Relaxed structures from a DFT study of interstitial P in CdS (F-43m)

They can include metastable forms and reference structures, such as a clean host or a free molecule. Learned potentials proposed many of the starting structures, and made any amorphous part.

A periodic cell (Cd27PS27, charge +3), relaxed in HSE06:
55
Lattice="-8.8163 0 8.8163 0 8.8163 8.8163 -8.8163 8.8163 0" pbc="T T T"
Cd -2.993 5.886 2.976
Cd -5.919 8.781 3.015
S -3.985 3.649 3.969
S -10.061 10.015 4.298
S -7.305 7.168 4.406
P -5.464 3.406 5.439
Cd -11.062 11.618 5.816
Cd -8.71 8.64 5.904
Cd -3.035 8.769 5.903
Cd -5.9 11.709 5.894
Cd -9.02 3.072 5.997
Cd -6.208 5.848 6.183
S -13.438 10.926 6.893
S -4.425 7.155 7.29
S -7.345 10.187 7.343
S -10.362 7.345 7.368
S -10.175 13.261 7.359
S -7.661 4.407 7.638
Cd -5.915 8.627 8.701
Cd -8.762 11.711 8.757
Cd -11.761 14.638 8.834
Cd -8.816 17.604 8.798
Cd -6.024 3.076 8.999
Cd -9.057 5.915 9.037
Cd -11.563 8.585 9.12
S -4.307 10.013 10.044
S -7.363 13.274 10.159
S -10.242 16.08 10.223
S -13.289 7.294 10.321
S -16.127 10.182 10.269
S -10.309 10.364 10.315
S -13.229 13.226 10.33
S -10.413 4.291 10.4
S -7.38 7.332 10.352
Cd -5.824 11.624 11.035
Cd -9.128 8.57 11.558
Cd -17.566 11.693 11.701
Cd -8.847 14.647 11.741
Cd -11.708 17.543 11.693
Cd -11.856 11.755 11.846
Cd -14.713 14.664 11.811
S -16.165 13.157 13.221
S -10.344 13.238 13.212
S -13.216 16.171 13.199
S -10.333 7.281 13.283
S -13.262 10.226 13.253
S -6.914 10.925 13.408
Cd -5.823 8.804 14.609
Cd -17.518 14.705 14.672
Cd -11.822 14.677 14.699
S -10.283 10.177 16.103
S -16.095 16.253 16.081
S -13.224 13.163 16.154
Cd -11.709 11.69 17.547
Cd -14.674 14.717 17.501

A periodic cell (Cd27PS27, charge +2, net moment 1 μB), relaxed in HSE06:
55
Lattice="-8.8163 0 8.8163 0 8.8163 8.8163 -8.8163 8.8163 0" pbc="T T T"
Cd -5.881 8.804 2.988
S -3.851 3.753 3.976
S -10.038 10.01 4.268
S -7.269 7.192 4.395
P -5.236 3.668 5.501
Cd -11.008 11.576 5.84
Cd -8.68 8.657 5.893
Cd -2.979 8.8 5.896
Cd -5.904 11.716 5.883
Cd -6.186 5.998 6.27
S -13.471 10.904 6.777
S -10.358 7.339 7.306
S -4.396 7.276 7.375
S -7.343 10.208 7.355
S -10.152 13.249 7.372
S -7.655 4.383 7.504
Cd -5.922 8.704 8.809
Cd -8.736 11.73 8.825
Cd -2.949 11.685 8.798
Cd -11.757 14.629 8.831
Cd -8.822 17.582 8.791
Cd -6.033 3.07 8.902
Cd -9.037 5.895 8.945
Cd -11.527 8.582 9.076
S -4.373 10.101 10.198
S -16.113 10.194 10.241
S -13.265 7.309 10.287
S -7.446 7.321 10.296
S -10.328 10.348 10.273
S -13.269 13.223 10.289
S -7.299 13.206 10.278
S -10.241 16.065 10.251
S -10.37 4.309 10.357
Cd -6 11.469 11.466
Cd -11.72 5.959 11.728
Cd -8.919 8.798 11.736
Cd -17.548 11.71 11.678
Cd -11.735 17.516 11.71
Cd -5.941 5.88 11.752
Cd -11.843 11.763 11.784
Cd -8.828 14.621 11.761
S -7.469 10.299 13.148
S -13.241 10.246 13.245
S -16.171 13.173 13.215
S -10.349 13.215 13.21
S -13.254 16.145 13.203
S -10.314 7.322 13.254
Cd -5.987 8.801 14.511
Cd -8.938 11.74 14.675
Cd -11.839 14.65 14.68
Cd -17.544 14.736 14.66
S -16.086 16.19 16.133
S -10.299 10.213 16.164
S -13.23 13.149 16.162
Cd -14.68 14.647 17.568

A periodic cell (Cd27PS27, charge +1), relaxed in HSE06:
55
Lattice="-8.8163 0 8.8163 0 8.8163 8.8163 -8.8163 8.8163 0" pbc="T T T"
Cd -3.058 3.077 0.044
P -7.821 8.121 0.574
Cd -5.907 3.031 2.963
Cd -3.176 0.09 3.122
S -4.348 4.423 4.411
S -7.349 7.364 4.366
S -10.25 10.256 4.369
Cd -3.071 8.789 5.74
Cd -11.725 5.91 5.828
Cd -5.91 5.874 5.813
Cd -11.596 11.85 5.837
Cd -5.792 0.223 5.861
Cd -8.786 8.813 5.879
Cd -5.9 11.755 5.869
S -7.364 4.402 7.297
S -10.258 7.337 7.324
S -4.458 7.341 7.308
S -13.041 10.344 7.307
S -7.346 10.289 7.344
S -10.224 13.307 7.401
Cd -5.839 2.926 8.622
Cd -3.17 5.718 8.768
Cd -8.786 5.902 8.794
Cd -11.666 8.827 8.818
Cd -5.879 8.841 8.816
Cd -1.287 8.787 8.781
Cd -8.779 11.767 8.829
Cd -14.488 5.807 8.934
S -15.962 10.073 10.112
S -10.209 4.361 10.262
S -13.027 7.305 10.33
S -7.348 7.365 10.278
S -10.249 10.312 10.296
S -4.46 10.344 10.304
S -13.379 13.109 10.295
S -7.335 13.273 10.265
S -10.854 15.977 10.511
Cd -8.828 14.863 11.59
Cd -5.925 5.882 11.746
Cd -17.598 11.678 11.699
Cd -11.731 11.808 11.729
Cd -11.585 5.842 11.819
Cd -14.538 8.703 11.792
Cd -8.785 8.855 11.752
S -10.274 13.301 13.141
S -13.254 10.343 13.162
S -7.356 10.346 13.236
S -16.21 13.202 13.221
S -10.196 7.379 13.293
S -13.371 16.143 13.322
Cd -8.871 11.832 14.63
Cd -17.543 14.765 14.774
S -10.606 10.48 15.973
S -13.232 13.253 16.085
S -15.856 16.273 16.287

A periodic cell (Cd27PS27, net moment 1 μB), relaxed in HSE06:
55
Lattice="-8.8163 0 8.8163 0 8.8163 8.8163 -8.8163 8.8163 0" pbc="T T T"
Cd -0.033 0.026 0.02
Cd -5.944 5.897 0.059
Cd -2.984 5.919 2.936
Cd -5.908 2.95 2.98
Cd -8.87 5.949 3.055
S -7.205 7.416 4.272
S -4.434 4.44 4.417
S -10.333 10.351 4.382
Cd -8.524 9.195 5.62
Cd -5.959 11.746 5.819
Cd -8.85 2.964 5.916
Cd -2.96 3.018 5.89
Cd -5.93 5.924 5.88
Cd -14.697 8.831 5.928
Cd -2.988 8.852 5.883
S -9.181 7.003 6.568
S -13.195 10.31 7.35
S -7.288 4.343 7.361
S -4.454 7.38 7.361
S -7.354 10.39 7.435
S -10.31 13.28 7.367
P -10.884 6.956 7.721
Cd -2.977 5.936 8.834
Cd -5.928 8.83 8.834
Cd -14.647 11.748 8.829
Cd -8.726 5.737 8.928
Cd -11.68 9.004 8.895
Cd -3.016 11.714 8.853
Cd -8.829 11.891 8.869
S -13.2 7.364 10.227
S -10.358 4.381 10.299
S -7.401 7.364 10.313
S -16.177 10.319 10.272
S -13.244 13.258 10.306
S -10.309 16.178 10.32
S -4.46 10.243 10.357
S -10.248 10.394 10.367
S -7.387 13.277 10.395
Cd -14.605 8.868 11.625
Cd -8.846 2.972 11.719
Cd -5.924 5.907 11.754
Cd -8.836 8.854 11.807
Cd -11.776 11.828 11.79
Cd -11.789 17.601 11.806
S -10.329 7.371 13.232
S -13.248 10.316 13.208
S -16.224 13.245 13.212
S -7.361 10.287 13.283
S -10.34 13.236 13.288
S -13.279 16.133 13.258
Cd -8.847 5.929 14.7
Cd -12.053 14.462 14.716
S -10.332 10.29 16.186
S -16.192 16.177 16.191
S -13.44 13.065 16.272

A periodic cell (Cd27PS27, charge -1), relaxed in HSE06:
55
Lattice="-8.8163 0 8.8163 0 8.8163 8.8163 -8.8163 8.8163 0" pbc="T T T"
Cd -5.907 5.897 0.021
Cd -8.809 5.902 2.924
Cd -2.997 5.939 2.942
Cd -9.236 11.657 3.358
S -7.364 7.417 4.35
S -4.396 4.366 4.39
S -10.563 10.002 4.693
Cd -5.783 6.055 5.689
Cd -0.015 5.942 5.933
Cd -5.936 11.71 5.925
Cd -8.861 8.631 6.001
Cd -11.836 11.749 5.955
S -7.223 4.513 7.018
S -4.332 7.414 7.269
S -13.206 10.106 7.337
S -10.271 13.184 7.335
S -7.364 10.167 7.381
S -10.232 7.073 7.478
Cd -5.416 3.279 8.364
Cd -2.745 6.065 8.718
Cd -8.779 0.197 8.816
Cd -11.672 8.678 8.811
Cd -5.899 8.688 8.836
Cd -8.806 11.713 8.803
Cd -8.683 5.43 8.932
Cd -2.993 11.711 8.869
S -7.114 3.359 10.092
S -12.898 13.357 10.167
S -7.326 7.16 10.27
S -13.279 7.387 10.315
S -10.237 10.19 10.264
S -4.441 10.167 10.303
S -7.355 13.186 10.289
S -10.22 16.246 10.296
S -10.447 4.316 10.439
P -16.579 10.273 10.696
Cd -14.801 14.271 11.648
Cd -8.757 8.691 11.689
Cd -14.71 8.998 11.714
Cd -5.87 11.715 11.738
Cd -11.67 11.767 11.671
Cd -11.873 17.454 11.799
S -10.297 7.36 13.229
S -7.325 10.187 13.171
S -13.19 10.393 13.197
S -10.258 13.223 13.192
S -13.339 15.902 13.187
S -16.319 13.14 13.39
Cd -11.712 8.943 14.635
Cd -8.741 11.762 14.594
Cd -14.689 17.504 14.615
Cd -11.773 14.624 14.722
S -10.272 10.393 16.115
S -13.281 13.174 16.216
S -16.197 16.206 16.213

A periodic cell (Cd27PS27, charge -3), relaxed in HSE06:
55
Lattice="-8.8163 0 8.8163 0 8.8163 8.8163 -8.8163 8.8163 0" pbc="T T T"
Cd -2.922 2.934 0.038
Cd -5.92 5.915 0.057
Cd -2.913 0.057 2.919
Cd -0.033 2.932 2.929
Cd -8.757 5.913 2.897
Cd -5.913 8.754 2.907
S -4.408 4.41 4.41
S -7.36 7.348 4.43
S -10.275 10.279 4.426
Cd -5.904 0.062 5.9
Cd -8.79 2.939 5.886
Cd -5.892 5.893 5.895
Cd -0.053 5.911 5.92
Cd -8.831 8.809 5.9
Cd -2.909 8.761 5.906
Cd -11.749 11.755 5.886
S -10.318 7.311 7.322
S -7.337 10.275 7.343
S -7.364 4.418 7.36
S -4.423 7.349 7.363
S -13.213 10.281 7.359
S -10.274 13.199 7.361
Cd -8.818 0.033 8.813
Cd -5.896 2.935 8.78
Cd -8.814 5.917 8.821
Cd -2.897 5.913 8.765
Cd -11.74 8.813 8.806
Cd -5.895 8.808 8.833
Cd -8.817 11.729 8.818
S -13.202 13.238 9.947
S -10.268 4.417 10.276
S -13.206 7.347 10.275
S -7.309 7.306 10.326
S -16.169 10.278 10.281
S -10.295 10.278 10.297
S -4.418 10.277 10.279
S -7.356 13.197 10.275
S -10.263 16.188 10.268
Cd -11.738 5.892 11.741
Cd -8.803 8.81 11.736
Cd -5.884 11.753 11.747
Cd -11.802 11.783 11.793
Cd -14.606 14.621 11.842
S -10.269 7.348 13.21
S -13.229 9.893 13.221
S -7.359 10.282 13.212
P -13.22 13.146 13.237
S -9.948 13.247 13.197
S -13.223 16.49 13.23
S -16.501 13.236 13.253
Cd -11.839 14.628 14.623
Cd -14.654 11.778 14.659
S -10.281 10.282 16.167
S -16.181 16.188 16.184
S -13.25 13.239 16.515

A periodic cell (Cd27PS27, charge -2, net moment 1 μB), relaxed in HSE06:
55
Lattice="-8.8163 0 8.8163 0 8.8163 8.8163 -8.8163 8.8163 0" pbc="T T T"
Cd -5.944 5.897 0.049
Cd -2.884 0.113 2.895
Cd -5.919 8.732 2.909
S -4.409 4.392 4.41
S -7.376 7.309 4.416
S -10.245 10.305 4.425
Cd -5.934 0.116 5.925
Cd -5.888 5.874 5.885
Cd -2.905 8.736 5.903
Cd -8.828 8.801 5.883
Cd -11.748 11.746 5.887
Cd -8.821 14.696 5.924
S -7.366 4.394 7.345
S -10.303 7.31 7.337
S -7.34 10.24 7.348
S -4.416 7.318 7.363
S -13.21 10.296 7.379
S -10.261 13.191 7.352
Cd -8.82 0.058 8.813
Cd -11.755 2.954 8.826
Cd -5.882 2.954 8.805
Cd -8.813 5.878 8.822
Cd -11.755 8.804 8.809
Cd -5.88 8.796 8.833
Cd -8.816 11.715 8.818
Cd -11.695 14.707 8.773
S -13.138 13.191 10.034
S -10.267 4.392 10.291
S -13.215 7.319 10.274
S -7.318 7.299 10.315
S -10.289 10.242 10.293
S -16.154 10.284 10.293
S -4.422 10.294 10.258
S -7.371 13.192 10.286
S -10.27 16.201 10.262
Cd -5.887 11.745 11.746
Cd -8.809 14.704 11.704
Cd -11.746 5.872 11.75
Cd -8.802 8.797 11.752
Cd -11.829 11.707 11.781
Cd -17.611 11.776 11.772
Cd -14.578 14.753 11.815
S -10.103 13.202 13.134
S -10.256 7.308 13.223
S -13.23 9.956 13.222
S -7.389 10.306 13.213
P -13.208 13.279 13.242
S -13.223 16.592 13.229
S -16.338 13.193 13.312
Cd -14.62 11.705 14.671
Cd -8.842 11.782 14.675
Cd -11.859 14.772 14.655
S -10.299 10.288 16.153
S -16.182 16.2 16.187
S -13.321 13.195 16.427

A periodic cell (Cd27PS27, charge +1, net moment 2 μB), relaxed in HSE06:
55
Lattice="-8.8163 0 8.8163 0 8.8163 8.8163 -8.8163 8.8163 0" pbc="T T T"
Cd -2.986 2.977 0.029
Cd -0.349 0.337 0.281
Cd -5.645 5.681 0.278
Cd -2.947 0.063 2.926
Cd -5.908 2.975 2.966
Cd -0.085 2.997 3.008
Cd -8.852 5.922 2.971
Cd -2.954 5.877 3.019
Cd -5.925 8.857 2.99
S -7.393 7.372 4.429
S -4.448 4.418 4.458
S -10.342 10.311 4.454
Cd -5.67 0.197 5.585
Cd -0.278 5.698 5.721
Cd -3.002 2.948 5.935
Cd -8.849 3.006 5.885
Cd -11.764 5.915 5.886
Cd -5.939 5.908 5.897
Cd -8.855 8.845 5.9
Cd -3.043 8.849 5.903
Cd -5.933 11.784 5.907
S -7.4 4.434 7.371
S -10.315 7.362 7.364
S -4.478 7.372 7.368
S -13.279 10.273 7.383
S -7.388 10.305 7.366
S -10.359 13.221 7.41
P -15.813 7.923 8.311
Cd -5.953 2.963 8.823
Cd -8.868 5.904 8.847
Cd -3.039 5.915 8.832
Cd -11.757 8.837 8.83
Cd -5.933 8.853 8.847
Cd -8.843 11.756 8.837
S -10.34 4.43 10.319
S -7.396 7.367 10.303
S -10.324 10.311 10.305
S -4.45 10.317 10.303
S -13.276 13.219 10.284
S -7.396 13.226 10.324
S -10.352 16.162 10.307
S -13.176 7.4 10.394
S -16.208 10.386 10.402
Cd -5.925 5.892 11.731
Cd -8.859 8.841 11.749
Cd -11.802 11.788 11.764
S -13.168 16.138 13.129
S -13.27 10.331 13.248
S -7.407 10.327 13.215
S -16.19 13.224 13.217
S -10.32 13.245 13.223
S -10.346 7.41 13.256
S -15.752 15.693 15.42
S -10.369 10.35 16.138
S -13.223 13.227 16.163

A periodic cell (Cd27PS27, charge +3), relaxed in DD-RSH-CAM:
55
Lattice="-8.8163 0 8.8163 0 8.8163 8.8163 -8.8163 8.8163 0" pbc="T T T"
Cd -3.001 5.885 2.985
Cd -5.92 8.78 3.015
S -3.991 3.638 3.974
S -10.055 10.012 4.295
S -7.303 7.165 4.404
P -5.462 3.396 5.438
Cd -11.063 11.613 5.815
Cd -8.709 8.636 5.903
Cd -3.034 8.768 5.904
Cd -5.901 11.708 5.895
Cd -9.017 3.07 5.994
Cd -6.211 5.847 6.185
S -13.437 10.927 6.888
S -4.423 7.152 7.288
S -7.347 10.187 7.344
S -10.364 7.349 7.371
S -10.176 13.262 7.357
S -7.663 4.405 7.639
Cd -5.914 8.623 8.7
Cd -8.763 11.714 8.758
Cd -11.758 14.636 8.834
Cd -8.816 17.602 8.798
Cd -6.021 3.073 8.997
Cd -9.06 5.913 9.04
Cd -11.575 8.601 9.11
S -4.304 10.011 10.038
S -7.362 13.276 10.159
S -10.243 16.08 10.223
S -13.289 7.297 10.321
S -16.125 10.182 10.267
S -10.309 10.368 10.315
S -13.23 13.227 10.33
S -10.42 4.292 10.406
S -7.382 7.335 10.353
Cd -5.823 11.618 11.036
Cd -9.118 8.585 11.571
Cd -17.565 11.693 11.698
Cd -8.847 14.645 11.739
Cd -11.708 17.544 11.693
Cd -11.857 11.756 11.846
Cd -14.714 14.665 11.81
S -16.167 13.158 13.221
S -10.344 13.239 13.212
S -13.215 16.171 13.198
S -10.333 7.284 13.283
S -13.263 10.226 13.253
S -6.909 10.926 13.408
Cd -5.821 8.804 14.608
Cd -17.519 14.706 14.673
Cd -11.821 14.677 14.701
S -10.28 10.177 16.101
S -16.094 16.255 16.08
S -13.224 13.164 16.156
Cd -11.705 11.689 17.546
Cd -14.674 14.718 17.502

A periodic cell (Cd27PS27, charge +2, net moment 1 μB), relaxed in DD-RSH-CAM:
55
Lattice="-8.8163 0 8.8163 0 8.8163 8.8163 -8.8163 8.8163 0" pbc="T T T"
Cd -5.88 8.803 2.987
S -3.853 3.74 3.981
S -10.034 10.008 4.265
S -7.267 7.19 4.391
P -5.23 3.662 5.504
Cd -11.009 11.572 5.841
Cd -8.68 8.654 5.89
Cd -2.978 8.8 5.897
Cd -5.904 11.715 5.883
Cd -6.189 6.002 6.273
S -13.468 10.904 6.777
S -10.359 7.343 7.308
S -4.394 7.277 7.375
S -7.346 10.209 7.355
S -10.151 13.25 7.372
S -7.653 4.379 7.504
Cd -5.92 8.704 8.808
Cd -8.736 11.733 8.828
Cd -2.948 11.685 8.798
Cd -11.755 14.628 8.831
Cd -8.821 17.581 8.792
Cd -6.029 3.066 8.9
Cd -9.038 5.89 8.945
Cd -11.543 8.597 9.062
S -4.37 10.101 10.196
S -16.111 10.193 10.239
S -13.264 7.311 10.287
S -7.448 7.322 10.296
S -10.329 10.348 10.271
S -13.27 13.224 10.289
S -7.297 13.208 10.279
S -10.241 16.065 10.251
S -10.377 4.311 10.364
Cd -5.996 11.469 11.464
Cd -11.732 5.955 11.737
Cd -8.918 8.801 11.739
Cd -17.547 11.709 11.675
Cd -11.735 17.515 11.71
Cd -5.942 5.88 11.752
Cd -11.842 11.762 11.784
Cd -8.829 14.621 11.76
S -7.465 10.304 13.149
S -13.241 10.246 13.244
S -16.173 13.173 13.216
S -10.35 13.217 13.21
S -13.255 16.146 13.204
S -10.315 7.322 13.253
Cd -5.985 8.804 14.512
Cd -8.94 11.74 14.674
Cd -17.544 14.738 14.661
Cd -11.839 14.65 14.681
S -16.084 16.193 16.133
S -10.298 10.213 16.164
S -13.23 13.149 16.163
Cd -14.679 14.648 17.569

A periodic cell (Cd27PS27, charge +1), relaxed in DD-RSH-CAM:
55
Lattice="-8.8163 0 8.8163 0 8.8163 8.8163 -8.8163 8.8163 0" pbc="T T T"
Cd -3.057 3.081 0.04
P -7.822 8.118 0.576
Cd -5.907 3.029 2.962
Cd -3.178 0.087 3.126
S -4.348 4.423 4.411
S -7.349 7.366 4.367
S -10.247 10.257 4.365
Cd -3.072 8.792 5.735
Cd -11.725 5.909 5.826
Cd -5.909 5.876 5.815
Cd -11.591 11.85 5.836
Cd -5.794 0.223 5.865
Cd -8.788 8.813 5.879
Cd -5.901 11.756 5.867
S -7.364 4.404 7.298
S -10.258 7.337 7.324
S -4.452 7.344 7.309
S -13.038 10.346 7.305
S -7.346 10.29 7.344
S -10.222 13.312 7.401
Cd -5.841 2.922 8.622
Cd -3.173 5.713 8.771
Cd -8.786 5.901 8.795
Cd -11.666 8.827 8.818
Cd -5.878 8.84 8.817
Cd -1.3 8.786 8.783
Cd -8.78 11.766 8.829
Cd -14.489 5.811 8.936
S -15.967 10.065 10.103
S -10.205 4.357 10.264
S -13.023 7.304 10.332
S -7.348 7.365 10.278
S -10.25 10.312 10.296
S -4.455 10.344 10.302
S -13.385 13.104 10.297
S -7.336 13.271 10.264
S -10.857 15.973 10.515
Cd -8.825 14.862 11.59
Cd -5.925 5.88 11.747
Cd -17.589 11.672 11.694
Cd -11.73 11.808 11.729
Cd -11.581 5.841 11.821
Cd -14.542 8.702 11.787
Cd -8.786 8.854 11.753
S -10.27 13.305 13.137
S -13.258 10.345 13.156
S -7.357 10.346 13.235
S -16.213 13.203 13.22
S -10.192 7.378 13.298
S -13.376 16.142 13.326
Cd -8.871 11.833 14.628
Cd -17.534 14.768 14.779
S -10.608 10.484 15.968
S -13.235 13.257 16.084
S -15.859 16.281 16.296

A periodic cell (Cd27PS27, net moment 1 μB), relaxed in DD-RSH-CAM:
55
Lattice="-8.8163 0 8.8163 0 8.8163 8.8163 -8.8163 8.8163 0" pbc="T T T"
Cd -0.033 0.025 0.02
Cd -5.945 5.897 0.06
Cd -2.984 5.918 2.936
Cd -5.908 2.949 2.98
Cd -8.871 5.95 3.057
S -7.205 7.418 4.273
S -4.436 4.442 4.418
S -10.334 10.351 4.383
Cd -8.527 9.19 5.623
Cd -5.959 11.747 5.821
Cd -8.85 2.962 5.916
Cd -2.96 3.019 5.888
Cd -5.932 5.924 5.881
Cd -14.698 8.83 5.928
Cd -2.988 8.851 5.883
S -9.188 6.991 6.564
S -13.195 10.311 7.347
S -7.285 4.338 7.359
S -4.455 7.38 7.361
S -7.355 10.391 7.435
S -10.31 13.281 7.367
P -10.884 6.96 7.716
Cd -2.977 5.936 8.833
Cd -5.929 8.829 8.833
Cd -14.646 11.746 8.83
Cd -8.717 5.735 8.927
Cd -11.684 9.016 8.905
Cd -3.015 11.713 8.854
Cd -8.827 11.893 8.869
S -13.197 7.364 10.222
S -10.358 4.386 10.295
S -7.4 7.365 10.315
S -16.178 10.32 10.273
S -13.245 13.26 10.306
S -10.308 16.178 10.32
S -4.46 10.242 10.357
S -10.241 10.401 10.373
S -7.388 13.28 10.398
Cd -14.604 8.867 11.624
Cd -8.85 2.974 11.717
Cd -5.924 5.908 11.755
Cd -8.835 8.853 11.809
Cd -11.778 11.827 11.789
Cd -11.788 17.601 11.806
S -10.329 7.372 13.233
S -13.249 10.317 13.208
S -16.225 13.244 13.211
S -7.36 10.288 13.284
S -10.338 13.231 13.284
S -13.279 16.133 13.258
Cd -8.846 5.928 14.699
Cd -12.054 14.454 14.707
S -10.332 10.29 16.187
S -16.193 16.177 16.191
S -13.44 13.065 16.273

A periodic cell (Cd27PS27, charge -1), relaxed in DD-RSH-CAM:
55
Lattice="-8.8163 0 8.8163 0 8.8163 8.8163 -8.8163 8.8163 0" pbc="T T T"
Cd -5.907 5.896 0.021
Cd -8.809 5.901 2.924
Cd -2.997 5.939 2.943
Cd -9.241 11.668 3.363
S -7.364 7.421 4.346
S -4.394 4.365 4.392
S -10.563 9.998 4.693
Cd -5.783 6.057 5.686
Cd -0.016 5.943 5.933
Cd -5.936 11.709 5.927
Cd -8.861 8.628 6.003
Cd -11.835 11.743 5.954
S -7.223 4.516 7.015
S -4.332 7.415 7.268
S -13.209 10.106 7.34
S -10.273 13.183 7.333
S -7.365 10.166 7.382
S -10.228 7.068 7.482
Cd -5.42 3.284 8.368
Cd -2.743 6.067 8.718
Cd -8.782 0.194 8.808
Cd -11.67 8.677 8.809
Cd -5.9 8.686 8.837
Cd -8.806 11.712 8.803
Cd -8.683 5.425 8.934
Cd -2.995 11.709 8.87
S -7.12 3.361 10.099
S -12.896 13.36 10.167
S -7.326 7.157 10.27
S -13.277 7.387 10.312
S -10.236 10.189 10.264
S -4.442 10.166 10.304
S -7.356 13.185 10.289
S -10.215 16.25 10.296
S -10.451 4.318 10.437
P -16.582 10.278 10.698
Cd -14.802 14.267 11.648
Cd -8.756 8.689 11.688
Cd -14.703 8.996 11.718
Cd -5.87 11.715 11.739
Cd -11.668 11.768 11.67
Cd -11.874 17.451 11.798
S -10.297 7.362 13.229
S -7.325 10.187 13.17
S -13.187 10.398 13.199
S -10.259 13.224 13.193
S -13.343 15.896 13.184
S -16.317 13.142 13.394
Cd -11.712 8.944 14.635
Cd -8.74 11.763 14.592
Cd -14.687 17.503 14.614
Cd -11.773 14.623 14.723
S -10.274 10.399 16.112
S -13.281 13.175 16.216
S -16.195 16.206 16.212

A periodic cell (Cd27PS27, charge -3), relaxed in DD-RSH-CAM:
55
Lattice="-8.8163 0 8.8163 0 8.8163 8.8163 -8.8163 8.8163 0" pbc="T T T"
Cd -2.922 2.934 0.038
Cd -5.92 5.915 0.057
Cd -2.912 0.056 2.919
Cd -0.033 2.932 2.929
Cd -8.758 5.913 2.898
Cd -5.913 8.755 2.907
S -4.408 4.411 4.41
S -7.36 7.348 4.429
S -10.275 10.28 4.425
Cd -5.904 0.061 5.9
Cd -8.789 2.939 5.886
Cd -5.891 5.892 5.895
Cd -0.052 5.911 5.919
Cd -8.832 8.808 5.898
Cd -2.909 8.761 5.906
Cd -11.749 11.755 5.886
S -10.315 7.314 7.325
S -7.341 10.271 7.347
S -7.364 4.418 7.36
S -4.422 7.349 7.362
S -13.214 10.282 7.358
S -10.275 13.2 7.36
Cd -8.818 0.034 8.813
Cd -5.896 2.935 8.78
Cd -8.814 5.914 8.821
Cd -2.897 5.912 8.765
Cd -11.742 8.812 8.805
Cd -5.893 8.807 8.834
Cd -8.817 11.731 8.818
S -13.201 13.237 9.95
S -10.268 4.417 10.276
S -13.206 7.347 10.275
S -7.312 7.31 10.323
S -16.169 10.279 10.281
S -10.291 10.275 10.293
S -4.417 10.278 10.279
S -7.356 13.198 10.275
S -10.262 16.189 10.267
Cd -11.739 5.891 11.742
Cd -8.803 8.809 11.738
Cd -5.883 11.753 11.747
Cd -11.799 11.779 11.79
Cd -14.609 14.624 11.839
S -10.27 7.348 13.211
S -13.229 9.897 13.222
S -7.359 10.283 13.213
P -13.22 13.145 13.237
S -9.952 13.246 13.197
S -13.223 16.489 13.23
S -16.497 13.235 13.253
Cd -11.836 14.631 14.626
Cd -14.656 11.774 14.662
S -10.281 10.283 16.167
S -16.182 16.189 16.184
S -13.25 13.238 16.511

A periodic cell (Cd27PS27, charge -2, net moment 1 μB), relaxed in DD-RSH-CAM:
55
Lattice="-8.8163 0 8.8163 0 8.8163 8.8163 -8.8163 8.8163 0" pbc="T T T"
Cd -5.944 5.896 0.048
Cd -2.883 0.113 2.894
Cd -5.92 8.731 2.909
S -4.409 4.392 4.41
S -7.377 7.308 4.415
S -10.244 10.307 4.423
Cd -5.935 0.115 5.925
Cd -5.887 5.873 5.885
Cd -2.904 8.735 5.904
Cd -8.828 8.801 5.881
Cd -11.749 11.746 5.887
Cd -8.818 14.694 5.922
S -7.366 4.394 7.343
S -10.297 7.315 7.343
S -4.415 7.319 7.363
S -7.344 10.236 7.352
S -13.212 10.297 7.379
S -10.261 13.193 7.351
Cd -8.821 0.058 8.813
Cd -11.756 2.955 8.826
Cd -5.881 2.955 8.806
Cd -8.813 5.875 8.822
Cd -11.757 8.804 8.809
Cd -5.879 8.796 8.833
Cd -8.816 11.717 8.818
Cd -11.696 14.706 8.774
S -13.138 13.192 10.04
S -10.267 4.392 10.292
S -13.215 7.319 10.274
S -7.324 7.304 10.309
S -10.285 10.238 10.29
S -16.155 10.286 10.293
S -4.42 10.295 10.258
S -7.371 13.193 10.287
S -10.269 16.201 10.262
Cd -5.886 11.744 11.747
Cd -8.811 14.702 11.707
Cd -11.746 5.872 11.751
Cd -8.803 8.797 11.755
Cd -11.83 11.696 11.778
Cd -17.608 11.779 11.774
Cd -14.58 14.758 11.808
S -10.116 13.204 13.135
S -10.255 7.307 13.224
S -13.229 9.952 13.222
S -7.39 10.308 13.214
P -13.208 13.283 13.242
S -13.223 16.59 13.229
S -16.325 13.194 13.311
Cd -14.619 11.694 14.674
Cd -8.845 11.784 14.673
Cd -11.856 14.777 14.662
S -10.299 10.29 16.152
S -16.182 16.2 16.187
S -13.32 13.196 16.42

A periodic cell (Cd27PS27, charge +1, net moment 2 μB), relaxed in DD-RSH-CAM:
55
Lattice="-8.8163 0 8.8163 0 8.8163 8.8163 -8.8163 8.8163 0" pbc="T T T"
Cd -2.986 2.977 0.026
Cd -0.359 0.345 0.287
Cd -5.641 5.672 0.274
Cd -2.947 0.061 2.926
Cd -5.91 2.975 2.966
Cd -0.081 2.996 3.008
Cd -8.853 5.921 2.971
Cd -2.956 5.881 3.017
Cd -5.924 8.857 2.991
S -7.393 7.373 4.429
S -4.447 4.417 4.457
S -10.343 10.313 4.454
Cd -5.669 0.195 5.584
Cd -0.273 5.703 5.728
Cd -3.003 2.946 5.938
Cd -8.849 3.006 5.884
Cd -11.763 5.915 5.885
Cd -5.939 5.908 5.897
Cd -8.855 8.845 5.9
Cd -3.044 8.848 5.901
Cd -5.934 11.783 5.907
S -7.401 4.436 7.371
S -10.315 7.363 7.364
S -4.479 7.373 7.368
S -13.282 10.271 7.384
S -7.389 10.305 7.366
S -10.359 13.221 7.412
P -15.813 7.928 8.307
Cd -5.952 2.964 8.823
Cd -8.868 5.904 8.847
Cd -3.04 5.913 8.832
Cd -11.757 8.836 8.831
Cd -5.933 8.852 8.847
Cd -8.843 11.756 8.837
S -10.341 4.429 10.32
S -7.396 7.367 10.303
S -10.324 10.312 10.305
S -4.45 10.319 10.303
S -13.276 13.219 10.283
S -7.397 13.228 10.323
S -10.352 16.16 10.307
S -13.181 7.401 10.39
S -16.207 10.384 10.4
Cd -5.925 5.891 11.731
Cd -8.86 8.84 11.75
Cd -11.802 11.788 11.764
S -13.167 16.136 13.127
S -13.271 10.332 13.248
S -7.408 10.327 13.214
S -16.191 13.228 13.221
S -10.32 13.245 13.223
S -10.346 7.409 13.257
S -15.74 15.69 15.429
S -10.372 10.353 16.133
S -13.22 13.224 16.157
